Tetragonal RuCo2Cu from first principles

The starting structure is that of Co3Cu (I4/mmm), with 1/3 of the Co replaced by Ru in one ordered arrangement.

Method
r2SCAN: meta-GGA DFT (our DFT code), gave the structure
HSE06: hybrid DFT (our DFT code), at the r2SCAN geometry
MACE-MPA-0: machine-learned potential, relaxed for itself

Computing times, on virtual CPUs of a shared AMD EPYC server
Method | k-points | One run
r2SCAN (our DFT code) | 15×15×15 | 2.3 min on 2 CPUs
r2SCAN (VASP) | 15×15×15 | not given
rMS-RPBEl (VASP) | 15×15×15 | not given
r2SCAN (our DFT code, second run) | 15×15×15 | 3.7 min on 2 CPUs
HSE06 (our DFT code) | 14×14×14 | 2 min on 16 CPUs
MACE-MPA-0 | n/a | under 1 s on 1 CPU
PBEsol+DMFT (w2dynamics) | 10×10×10 | not given
One run is the wall time to compute the 4-atom cell from scratch, at fixed geometry with those k-points, plus any analysis of its bands, orbitals and charges, which differs between methods. DMFT's k-points and times are for primitive cells, which can have fewer atoms, and one run covers its bands and all the iterations of its loop.

r2SCAN tends to overstate a metal's moments. HSE06 tends to make a metal's bands too wide and its moments too large, so a GGA is often nearer to measurement. Bulk RuCo2Cu was computed with parallel spins. At its relaxed geometry under PBEsol, one antiparallel start ends within 15 meV per magnetic atom, so the true order is left open. That test may not hold for r2SCAN, which finds much larger moments.

Structure
The crystal is tetragonal, I-4m2 (No. 119), with a = 3.656 Å, c = 7.230 Å. Its sites are Co 2c (0, 1/2, 1/4), 2b (0, 0, 1/2); Cu 2a (0, 0, 0); Ru 2d (1/2, 0, 1/4).

Properties
Formation energy (eV/atom): r2SCAN gives 0.147, MACE-MPA-0 gives 0.231
Spin moment per atom (μB): r2SCAN gives 1.41, HSE06 gives 1.48
Volume per atom (Å³): r2SCAN gives 12.08, MACE-MPA-0 gives 12.02
Bulk modulus (GPa): MACE-MPA-0 gives 192

It has no band gap in r2SCAN, and the states at the Fermi level are mainly Co d and Ru d. It has none in HSE06 either. Dynamical mean-field theory (PBEsol+DMFT in w2dynamics; U = 7.3 eV and J = 0.88 eV on Co d; U = 9.4 eV and J = 0.98 eV on Cu d; U = 4.7 eV and J = 0.62 eV on Ru d) describes the paramagnet at 600 K. Such results depend on U and J. The paramagnet is a Fermi liquid. It has a mass enhancement of 2.1 and unscreened d moments of up to 0.9 μB.

Stability
At 0 K, PBEsol in our DFT code finds no imaginary vibration at the zone centre. In r2SCAN it is unstable against its elements.